Trigonal RbKSn2O3 from first principles

RbKSn2O3 was built from K2Sn2O3 (R-3m) by replacing 50% of the K by Rb in an ordered pattern.

How was it computed?
We optimised the atoms and lattice with plane-wave PBE in VASP, keeping the symmetry. We then ran G0W0@PBEsol (VASP) on the result. For comparison we relaxed it with the machine-learned potential SevenNet-0 and SCAN (VASP).

Computing times, on virtual CPUs of a shared server
Method | k-points | One run
PBE (VASP) | 5×5×5 | 2.1 min on 1 CPU
SCAN (VASP) | 5×5×5 | 3.9 min on 1 CPU
HSE06 (VASP) | 3×3×3 | 5.8 min on 2 CPUs
G0W0@PBEsol (VASP) | 2×2×2 | 5.8 min on 12 CPUs
SevenNet-0 | n/a | under 1 s on 1 CPU
One run is the wall time to compute the 7-atom cell from scratch, at fixed geometry with those k-points, plus any analysis of its bands, orbitals and charges, which differs between methods.

The G0W0@PBEsol gap is rough, as its k-mesh is coarse.

Where are the atoms?
The crystal is trigonal (R-3m). Its primitive cell in POSCAR format:
RbKSn2O3
1.0
3.1087 1.7948 4.9095
-3.1087 1.7948 4.9095
0 -3.5896 4.9095
O Rb K Sn
3 1 1 2
Direct
0 0.5 0
0 0 0.5
0.5 0 0
0.5 0.5 0.5
0 0 0
0.2381 0.2381 0.2381
0.7619 0.7619 0.7619

Rb has 6 O at 3.11 Å; K has 6 O at 3.04 Å; Sn has 3 O at 2.08 Å.

What does the calculation predict?
Property | PBE | G0W0@PBEsol | SevenNet-0 | SCAN
Band gap (eV) | 1.18 | 1.89 | n/a | 1.25
Formation energy (eV/atom) | −1.439 | n/a | −1.472 | −1.611
Volume per atom (Å³) | 23.48 | n/a | 23.39 | 22.10
Bulk modulus (GPa) | 26 | n/a | 19 | n/a
Harmonic-mean electron mass (m_e) | 0.323 | n/a | n/a | 0.301
Harmonic-mean hole mass (m_e) | 0.24 | n/a | n/a | 0.22

In PBE the gap is direct; the valence edge is mainly O p, Sn p and Sn s; the conduction edge is mainly Sn p.

What is known of its stability?
At 0 K, PBE finds it unstable, with imaginary vibration at the zone centre (down to 57i cm⁻¹).